Relaxed structures: CoPtPd2Si4

In CoPtPd2Si4, every Pd atom was replaced by V or Ir. Each began in the structure of CoPtPd2Si4, and the atoms and the lattice relaxed within its symmetry.

CoPtPd2Si4 (Pm), relaxed in PBEsol (Quantum ESPRESSO):
{"group": "Pm", "cell": {"a": 5.401, "b": 3.43, "c": 5.958, "beta": 90.33}, "sites": [["Co", "1a", 0.4947, 0, 0.9452], ["Pd", "1b", 0.0009, 0.5, 0.4445], ["Pd", "1b", 0.5046, 0.5, 0.5632], ["Pt", "1a", 0.9927, 0, 0.0565], ["Si", "1a", 0.3346, 0, 0.3123], ["Si", "1a", 0.8113, 0, 0.6821], ["Si", "1b", 0.1996, 0.5, 0.8409], ["Si", "1b", 0.6617, 0.5, 0.1553]]}

CoPtPd2Si4 (Pm), relaxed in LDA (SIESTA):
{"group": "Pm", "cell": {"a": 5.376, "b": 3.406, "c": 5.914, "beta": 90.31}, "sites": [["Co", "1a", 0.4944, 0, 0.9449], ["Pd", "1b", 0.001, 0.5, 0.445], ["Pd", "1b", 0.5047, 0.5, 0.5626], ["Pt", "1a", 0.9924, 0, 0.0571], ["Si", "1a", 0.334, 0, 0.3134], ["Si", "1a", 0.8107, 0, 0.6811], ["Si", "1b", 0.2007, 0.5, 0.841], ["Si", "1b", 0.6621, 0.5, 0.155]]}

CoPtV2Si4 (Pm), spin-polarized, relaxed in r2SCAN (VASP) (doubtful: it relaxed to a cell whose proportions differ from the given one's by over 8%):
{"group": "Pm", "cell": {"a": 5.623, "b": 2.993, "c": 6.409, "beta": 90.7}, "sites": [["Co", "1a", 0.5085, 0, 0.9328], ["Pt", "1a", 0.0039, 0, 0.0686], ["Si", "1a", 0.1783, 0, 0.7168], ["Si", "1a", 0.6756, 0, 0.3079], ["Si", "1b", 0.3441, 0.5, 0.1716], ["Si", "1b", 0.8028, 0.5, 0.8025], ["V", "1b", 0.019, 0.5, 0.4517], ["V", "1b", 0.4678, 0.5, 0.548]]}

CoPtV2Si4 (Pm), spin-polarized, relaxed in LDA (SIESTA):
{"group": "Pm", "cell": {"a": 5.799, "b": 2.792, "c": 6.334, "beta": 91.69}, "sites": [["Co", "1a", 0.5169, 0, 0.924], ["Pt", "1a", 0.9953, 0, 0.0757], ["Si", "1a", 0.1797, 0, 0.735], ["Si", "1a", 0.6764, 0, 0.3091], ["Si", "1b", 0.3428, 0.5, 0.1674], ["Si", "1b", 0.8005, 0.5, 0.7885], ["V", "1b", 0.0263, 0.5, 0.4479], ["V", "1b", 0.4621, 0.5, 0.5525]]}

CoPtIr2Si4 (Pm), relaxed in PBEsol (Quantum ESPRESSO):
{"group": "Pm", "cell": {"a": 5.391, "b": 3.341, "c": 6.05, "beta": 90.45}, "sites": [["Co", "1a", 0.4981, 0, 0.9566], ["Ir", "1b", 0.0036, 0.5, 0.449], ["Ir", "1b", 0.5056, 0.5, 0.5571], ["Pt", "1a", 0.9965, 0, 0.0461], ["Si", "1a", 0.3275, 0, 0.3161], ["Si", "1a", 0.8109, 0, 0.6793], ["Si", "1b", 0.1934, 0.5, 0.8238], ["Si", "1b", 0.6644, 0.5, 0.172]]}

CoPtIr2Si4 (Pm), relaxed in LDA (SIESTA):
{"group": "Pm", "cell": {"a": 5.366, "b": 3.334, "c": 6.001, "beta": 90.43}, "sites": [["Co", "1a", 0.4977, 0, 0.9556], ["Ir", "1b", 0.0034, 0.5, 0.4491], ["Ir", "1b", 0.5054, 0.5, 0.557], ["Pt", "1a", 0.9962, 0, 0.047], ["Si", "1a", 0.3278, 0, 0.3167], ["Si", "1a", 0.8104, 0, 0.6787], ["Si", "1b", 0.1945, 0.5, 0.8255], ["Si", "1b", 0.6646, 0.5, 0.1704]]}
